Relaxed structures: TaCuAl2

One point defect at a time was put into TaCuAl2: Al vacancy; Cu-on-Al antisite; Al-on-Cu antisite. The perfect cell has 32 atoms. Its lattice was held, and the atoms relaxed.

TaCuAl2 (P4/mmm), relaxed in PBEsol:
{"group": "P4/mmm", "cell": {"a": 3.929, "c": 3.77}, "sites": [["Al", "2e", 0, 0.5, 0.5], ["Cu", "1c", 0.5, 0.5, 0], ["Ta", "1a", 0, 0, 0]]}

A neutral Al vacancy in TaCuAl2 (P4/mmm), 32-atom cell, relaxed in r2SCAN:
{"group": "Immm", "cell": {"a": 7.88, "b": 7.88, "c": 15.12}, "sites": [["Al", "2b", 0, 0.5, 0.5], ["Al", "2c", 0, 0, 0.5], ["Al", "2d", 0, 0.5, 0], ["Al", "4i", 0, 0, 0.2482], ["Al", "4j", 0, 0.5, 0.2492], ["Al", "8k", 0.25, 0.25, 0.25], ["Al", "8n", 0.2367, 0.2439, 0], ["Cu", "8l", 0, 0.2489, 0.1274], ["Cu", "8l", 0, 0.251, 0.3745], ["Ta", "8m", 0.249, 0.5, 0.3753], ["Ta", "8m", 0.2497, 0, 0.3758]]}

A neutral Al vacancy in TaCuAl2 (P4/mmm), 32-atom cell, relaxed in PBEsol:
{"group": "Immm", "cell": {"a": 7.858, "b": 7.858, "c": 15.078}, "sites": [["Al", "2b", 0, 0.5, 0.5], ["Al", "2c", 0, 0, 0.5], ["Al", "2d", 0, 0.5, 0], ["Al", "4i", 0, 0, 0.2487], ["Al", "4j", 0, 0.5, 0.2495], ["Al", "8k", 0.25, 0.25, 0.25], ["Al", "8n", 0.235, 0.2431, 0], ["Cu", "8l", 0, 0.2484, 0.1272], ["Cu", "8l", 0, 0.2511, 0.3749], ["Ta", "8m", 0.2496, 0.5, 0.375], ["Ta", "8m", 0.2498, 0, 0.3759]]}

A neutral Cu-on-Al antisite in TaCuAl2 (P4/mmm), 32-atom cell, relaxed in r2SCAN:
{"group": "Immm", "cell": {"a": 7.88, "b": 7.88, "c": 15.12}, "sites": [["Al", "2a", 0, 0, 0], ["Al", "2c", 0, 0, 0.5], ["Al", "2d", 0, 0.5, 0], ["Al", "4i", 0, 0, 0.2514], ["Al", "4j", 0, 0.5, 0.2499], ["Al", "8k", 0.25, 0.25, 0.25], ["Al", "8n", 0.2394, 0.2554, 0.5], ["Cu", "2b", 0, 0.5, 0.5], ["Cu", "8l", 0, 0.249, 0.1251], ["Cu", "8l", 0, 0.2532, 0.3745], ["Ta", "8m", 0.2487, 0, 0.1261], ["Ta", "8m", 0.2496, 0.5, 0.1241]]}

A neutral Cu-on-Al antisite in TaCuAl2 (P4/mmm), 32-atom cell, relaxed in PBEsol:
{"group": "Immm", "cell": {"a": 7.858, "b": 7.858, "c": 15.078}, "sites": [["Al", "2b", 0, 0.5, 0.5], ["Al", "2c", 0, 0, 0.5], ["Al", "2d", 0, 0.5, 0], ["Al", "4i", 0, 0, 0.2502], ["Al", "4j", 0, 0.5, 0.2486], ["Al", "8k", 0.25, 0.25, 0.25], ["Al", "8n", 0.239, 0.2444, 0], ["Cu", "2a", 0, 0, 0], ["Cu", "8l", 0, 0.2465, 0.1254], ["Cu", "8l", 0, 0.251, 0.3751], ["Ta", "8m", 0.249, 0.5, 0.3739], ["Ta", "8m", 0.2497, 0, 0.3759]]}

A neutral Al-on-Cu antisite in TaCuAl2 (P4/mmm), 32-atom cell, relaxed in r2SCAN:
{"group": "I4/mmm", "cell": {"a": 7.88, "c": 15.12}, "sites": [["Al", "2b", 0, 0, 0.5], ["Al", "16n", 0, 0.248, 0.1245], ["Al", "16n", 0, 0.2565, 0.3717], ["Cu", "2a", 0, 0, 0], ["Cu", "4c", 0, 0.5, 0], ["Cu", "4d", 0, 0.5, 0.25], ["Cu", "4e", 0, 0, 0.2499], ["Ta", "8f", 0.25, 0.25, 0.25], ["Ta", "8h", 0.2456, 0.2456, 0.5]]}

A neutral Al-on-Cu antisite in TaCuAl2 (P4/mmm), 32-atom cell, relaxed in PBEsol:
{"group": "I4/mmm", "cell": {"a": 7.858, "c": 15.078}, "sites": [["Al", "2b", 0, 0, 0.5], ["Al", "16n", 0, 0.248, 0.1244], ["Al", "16n", 0, 0.2566, 0.3716], ["Cu", "2a", 0, 0, 0], ["Cu", "4c", 0, 0.5, 0], ["Cu", "4d", 0, 0.5, 0.25], ["Cu", "4e", 0, 0, 0.2499], ["Ta", "8f", 0.25, 0.25, 0.25], ["Ta", "8h", 0.2455, 0.2455, 0.5]]}
